Relaxed structures: In2PAs

In In2PAs, every In atom was replaced by Al or Ga. Each began in the structure of In2PAs, and the atoms and the lattice relaxed within its symmetry.

Ga2PAs (C2), relaxed in PBE:
{"group": "C2", "cell": {"a": 5.624, "b": 16.866, "c": 5.624, "beta": 90.0}, "sites": [["As", "2a", 0, 0.3348, 0], ["As", "2b", 0, 0.1648, 0.5], ["As", "2b", 0, 0.8337, 0.5], ["Ga", "4c", 0.2445, 0.7479, 0.7565], ["Ga", "4c", 0.2452, 0.5814, 0.2443], ["Ga", "4c", 0.2499, 0.4208, 0.7469], ["P", "2a", 0, 0.0005, 0], ["P", "2a", 0, 0.6645, 0], ["P", "2b", 0, 0.5016, 0.5]]}

Ga2PAs (C2), held on the lattice of In2PAs, relaxed in PBE:
{"group": "C2", "cell": {"a": 6.072, "b": 18.222, "c": 6.073, "beta": 90.0}, "sites": [["As", "2a", 0, 0.3346, 0], ["As", "2b", 0, 0.1648, 0.5], ["As", "2b", 0, 0.834, 0.5], ["Ga", "4c", 0.2445, 0.7479, 0.7559], ["Ga", "4c", 0.2453, 0.5815, 0.2448], ["Ga", "4c", 0.2498, 0.4205, 0.7473], ["P", "2a", 0, 0.0008, 0], ["P", "2a", 0, 0.6646, 0], ["P", "2b", 0, 0.5014, 0.5]]}
